Crystal record: CaIn2Sb (P4/mmm)

CaIn2Sb was built from CaIn2Bi (P4/mmm) by replacing Bi by Sb.

Method
r2SCAN: meta-GGA DFT (our DFT code), gave the structure
HSE06: hybrid DFT (our DFT code), relaxed for itself
PBEsol: plane-wave DFT (our DFT code), relaxed for itself
PET-MAD-S 1.6: machine-learned potential, relaxed for itself

Computing times, on virtual CPUs of a shared AMD EPYC server
Method | k-points | One run
r2SCAN (our DFT code) | 9×9×8 | 30 s on 1 CPU
r2SCAN (VASP) | 9×9×8 | not given
PBEsol (our DFT code) | 9×9×8 | 18 s on 1 CPU
HLE17 (VASP) | 9×9×8 | not given
LAK (VASP) | 9×9×8 | not given
sX-LDA (VASP) | 8×8×6 | not given
HSE06 (our DFT code) | 7×7×7 | 60 s on 4 CPUs
PET-MAD-S 1.6 | n/a | under 1 s on 1 CPU
One run is the wall time to compute the 4-atom cell from scratch, at fixed geometry with those k-points, plus any analysis of its bands, orbitals and charges, which differs between methods. sX-LDA (VASP) takes its exact exchange from every second k-point along each axis.

r2SCAN: This metal's shear constants change too much with the k-mesh or smearing to give. HSE06 tends to make a metal's bands too wide and its moments too large, so a GGA is often nearer to measurement. The density of states is a broadened average over interpolated bands, and can be 20% or more from the value at the Fermi level itself.

Structure
{"space_group": "P4/mmm (No. 123)", "abc_angstrom": [4.538, 4.538, 5.272], "angles": [90, 90, 90], "sites": [["Ca", "1a", 0, 0, 0], ["In", "2e", 0, 0.5, 0.5], ["Sb", "1c", 0.5, 0.5, 0]]}

Properties
Property | Method and value
Formation energy (eV/atom) | r2SCAN gives −0.487, HSE06 gives −0.438, PBEsol gives −0.451, PET-MAD-S 1.6 gives −0.503
Volume per atom (Å³) | r2SCAN gives 27.14, HSE06 gives 27.31, PBEsol gives 25.87, PET-MAD-S 1.6 gives 27.09
Bulk modulus (GPa) | r2SCAN gives 38, PBEsol gives 43, PET-MAD-S 1.6 gives 39
Density of states at E_F (states/eV per atom) | r2SCAN gives 0.39, HSE06 gives 0.40, PBEsol gives 0.44
Shear modulus (GPa) | PBEsol gives 14, PET-MAD-S 1.6 gives 17
Debye temperature from elasticity (K) | PBEsol gives 169, PET-MAD-S 1.6 gives 187
Highest phonon at Γ (cm⁻¹) | PBEsol gives 184, PET-MAD-S 1.6 gives 179

It has no band gap in r2SCAN. It has none in sX-LDA or HSE06 either.

Stability
At 0 K, PBEsol finds it unstable, with imaginary vibration at the zone centre (down to 44i cm⁻¹).